Relaxed structures: Ce2In

The outermost plane of Ce on both faces of a (11-20) film of Ce2In was replaced by Sc, Y or La. The film has 18 atoms in its cell. They relaxed, at the in-plane lattice that an earlier step gave it.

A (11-20) film of Ce2In, about 8 Å thick, spin-polarized, relaxed in PBEsol:
18
Lattice="6.5572 0 0 0 9.306 0 0 0 18.3715" pbc="T T F"
Ce 4.918 1.41 6.355
Ce 1.639 7.896 6.355
In 1.639 1.736 6.537
In 4.918 7.57 6.537
Ce 0 4.653 7.158
Ce 3.279 4.653 7.158
Ce 0 0 9.186
Ce 3.279 0 9.186
In 4.918 2.781 9.186
Ce 1.639 3.323 9.186
Ce 4.918 5.983 9.186
In 1.639 6.525 9.186
Ce 0 4.653 11.214
Ce 3.279 4.653 11.214
In 1.639 1.736 11.835
In 4.918 7.57 11.835
Ce 4.918 1.41 12.016
Ce 1.639 7.896 12.016

A (11-20) film of Ce2In, about 8 Å thick, with Y for the outermost Ce, spin-polarized, relaxed in PBEsol:
18
Lattice="6.5572 0 0 0 9.306 0 0 0 18.6601" pbc="T T F"
Y 4.918 1.327 6.527
Y 1.639 7.979 6.527
In 1.639 1.747 6.691
In 4.918 7.559 6.691
Ce 0 4.653 7.37
Ce 3.279 4.653 7.37
Ce 0 0 9.33
Ce 3.279 0 9.33
In 4.918 2.713 9.33
Ce 1.639 3.386 9.33
Ce 4.918 5.92 9.33
In 1.639 6.593 9.33
Ce 0 4.653 11.29
Ce 3.279 4.653 11.29
In 1.639 1.747 11.969
In 4.918 7.559 11.969
Y 4.918 1.327 12.133
Y 1.639 7.979 12.133

A (11-20) film of Ce2In, about 8 Å thick, with La for the outermost Ce, spin-polarized, relaxed in PBEsol:
18
Lattice="6.5572 0 0 0 9.306 0 0 0 18.6601" pbc="T T F"
La 4.918 1.424 6.341
La 1.639 7.882 6.341
In 1.639 1.74 6.709
In 4.918 7.566 6.709
Ce 0 4.653 7.377
Ce 3.279 4.653 7.377
Ce 0 0 9.33
Ce 3.279 0 9.33
In 4.918 2.711 9.33
Ce 1.639 3.375 9.33
Ce 4.918 5.931 9.33
In 1.639 6.595 9.33
Ce 0 4.653 11.283
Ce 3.279 4.653 11.283
In 1.639 1.74 11.951
In 4.918 7.566 11.951
La 4.918 1.424 12.319
La 1.639 7.882 12.319
